Relaxed structures: Ba4O3F

In Ba4O3F, every O atom was replaced by C or N. Each began in the structure of Ba4O3F, and the atoms and the lattice relaxed within its symmetry.

Ba4O3F (Pm-3m), relaxed in PBEsol (our DFT code):
{"group": "Pm-3m", "cell": {"a": 5.468}, "sites": [["Ba", "1a", 0, 0, 0], ["Ba", "3c", 0, 0.5, 0.5], ["F", "1b", 0.5, 0.5, 0.5], ["O", "3d", 0, 0, 0.5]]}

Ba4O3F (Pm-3m), relaxed in LDA (Quantum ESPRESSO):
{"group": "Pm-3m", "cell": {"a": 5.425}, "sites": [["Ba", "1a", 0, 0, 0], ["Ba", "3c", 0, 0.5, 0.5], ["F", "1b", 0.5, 0.5, 0.5], ["O", "3d", 0, 0, 0.5]]}

Ba4O3F (Pm-3m), relaxed in r2SCAN-L (VASP):
{"group": "Pm-3m", "cell": {"a": 5.517}, "sites": [["Ba", "1a", 0, 0, 0], ["Ba", "3c", 0, 0.5, 0.5], ["F", "1b", 0.5, 0.5, 0.5], ["O", "3d", 0, 0, 0.5]]}

Ba4C3F (Pm-3m), relaxed in PBEsol (our DFT code):
{"group": "Pm-3m", "cell": {"a": 5.699}, "sites": [["Ba", "1a", 0, 0, 0], ["Ba", "3c", 0, 0.5, 0.5], ["C", "3d", 0, 0, 0.5], ["F", "1b", 0.5, 0.5, 0.5]]}

Ba4C3F (Pm-3m), relaxed in LDA (Quantum ESPRESSO):
{"group": "Pm-3m", "cell": {"a": 5.656}, "sites": [["Ba", "1a", 0, 0, 0], ["Ba", "3c", 0, 0.5, 0.5], ["C", "3d", 0, 0, 0.5], ["F", "1b", 0.5, 0.5, 0.5]]}

Ba4C3F (Pm-3m), relaxed in r2SCAN-L (VASP):
{"group": "Pm-3m", "cell": {"a": 5.793}, "sites": [["Ba", "1a", 0, 0, 0], ["Ba", "3c", 0, 0.5, 0.5], ["C", "3d", 0, 0, 0.5], ["F", "1b", 0.5, 0.5, 0.5]]}

Ba4N3F (Pm-3m), relaxed in r2SCAN (our DFT code):
{"group": "Pm-3m", "cell": {"a": 5.638}, "sites": [["Ba", "1a", 0, 0, 0], ["Ba", "3c", 0, 0.5, 0.5], ["F", "1b", 0.5, 0.5, 0.5], ["N", "3d", 0, 0, 0.5]]}

Ba4N3F (Pm-3m), relaxed in PBEsol (our DFT code):
{"group": "Pm-3m", "cell": {"a": 5.566}, "sites": [["Ba", "1a", 0, 0, 0], ["Ba", "3c", 0, 0.5, 0.5], ["F", "1b", 0.5, 0.5, 0.5], ["N", "3d", 0, 0, 0.5]]}

Ba4N3F (Pm-3m), relaxed in LDA (Quantum ESPRESSO):
{"group": "Pm-3m", "cell": {"a": 5.528}, "sites": [["Ba", "1a", 0, 0, 0], ["Ba", "3c", 0, 0.5, 0.5], ["F", "1b", 0.5, 0.5, 0.5], ["N", "3d", 0, 0, 0.5]]}

Ba4N3F (Pm-3m), relaxed in r2SCAN-L (VASP):
{"group": "Pm-3m", "cell": {"a": 5.63}, "sites": [["Ba", "1a", 0, 0, 0], ["Ba", "3c", 0, 0.5, 0.5], ["F", "1b", 0.5, 0.5, 0.5], ["N", "3d", 0, 0, 0.5]]}

Ba4C3F (Pm-3m), held on the lattice of Ba4O3F, relaxed in r2SCAN (our DFT code):
{"group": "Pm-3m", "cell": {"a": 5.527}, "sites": [["Ba", "1a", 0, 0, 0], ["Ba", "3c", 0, 0.5, 0.5], ["C", "3d", 0, 0, 0.5], ["F", "1b", 0.5, 0.5, 0.5]]}

Ba4C3F (Pm-3m), held on the lattice of Ba4O3F, relaxed in PBEsol (our DFT code):
{"group": "Pm-3m", "cell": {"a": 5.468}, "sites": [["Ba", "1a", 0, 0, 0], ["Ba", "3c", 0, 0.5, 0.5], ["C", "3d", 0, 0, 0.5], ["F", "1b", 0.5, 0.5, 0.5]]}

Ba4C3F (Pm-3m), held on the lattice of Ba4O3F, relaxed in LDA (Quantum ESPRESSO):
{"group": "Pm-3m", "cell": {"a": 5.425}, "sites": [["Ba", "1a", 0, 0, 0], ["Ba", "3c", 0, 0.5, 0.5], ["C", "3d", 0, 0, 0.5], ["F", "1b", 0.5, 0.5, 0.5]]}

Ba4C3F (Pm-3m), held on the lattice of Ba4O3F, relaxed in r2SCAN-L (VASP):
{"group": "Pm-3m", "cell": {"a": 5.517}, "sites": [["Ba", "1a", 0, 0, 0], ["Ba", "3c", 0, 0.5, 0.5], ["C", "3d", 0, 0, 0.5], ["F", "1b", 0.5, 0.5, 0.5]]}
